Orthorhombic V2NiPt3Si6 from first principles

This crystal was built from VNi2Si3 (P-4m2; itself made from NiSi2 by substitution) by replacing 75% of the Ni by Pt in an ordered pattern.

r2SCAN: meta-GGA DFT (VASP), gave the structure
PBEsol: plane-wave DFT (GPAW), relaxed for itself
PET-OMat-S: machine-learned potential, relaxed for itself

Computing times, on virtual CPUs of a shared Intel Xeon server
Method | k-points | One run
r2SCAN (VASP) | 6×6×6 | not given
r2SCAN (GPAW) | 6×6×6 | 23 min on 8 CPUs
PBEsol (GPAW) | 6×6×6 | 5.2 min on 8 CPUs
PET-OMat-S | n/a | under 1 s on 1 CPU
PBEsol+DMFT (w2dynamics) | 6×6×6 | not given
One run is the wall time to compute the 12-atom cell from scratch, at fixed geometry with those k-points, plus any analysis of its bands, orbitals and charges, which differs between methods. DMFT's k-points and times are for primitive cells, which can have fewer atoms, and one run covers its bands and all the iterations of its loop.

r2SCAN tends to overstate a metal's moments. Bulk V2NiPt3Si6 was computed with parallel spins. At its relaxed geometry under PBEsol, one antiparallel start ends within 15 meV per magnetic atom, so the true order is left open. That test may not hold for r2SCAN, which finds much larger moments.

Method | Formation energy (eV/atom) | Spin moment per atom (μB) | Volume per atom (Å³) | Bulk modulus (GPa)
r2SCAN | −0.436 | 0.16 | 15.34 | n/a
PBEsol | −0.425 | 0.12 | 15.33 | n/a
PET-OMat-S | −0.422 | n/a | 15.64 | 156

It has no band gap in r2SCAN, and the states at the Fermi level are mainly V d. Dynamical mean-field theory (PBEsol+DMFT in w2dynamics; U = 8.5 eV and J = 0.93 eV on Ni d; U = 4.9 eV and J = 0.64 eV on V d) describes the paramagnet at 600 K. Such results depend on U and J. The paramagnet is a Fermi liquid. It has a mass enhancement of 1.6 and unscreened d moments of up to 0.9 μB.

At 0 K, PET-OMat-S finds no imaginary vibration in a supercell of 48 atoms. Its r2SCAN energy of mixing from VNi2Si3 and VPt2Si3 in the P-4m2 structure is +10 meV/atom.

The crystal is orthorhombic (Fmm2). Its primitive cell in POSCAR format:
V2NiPt3Si6
1.0
4.0246 4.0169 0
-4.0246 4.0169 0
4.0246 0 5.6944
Si V Pt Ni
6 2 3 1
Direct
0.0071 0.4929 0.0101
0.4828 0.0172 0.0101
0.7624 0.7376 0.4911
0.2465 0.2535 0.4911
0.7643 0.2553 0.491
0.2447 0.7357 0.491
0.0056 0.0137 0.0081
0.4863 0.4944 0.0081
0.8773 0.1227 0.7454
0.3773 0.6227 0.7454
0.6259 0.8741 0.2482
0.1198 0.3802 0.2604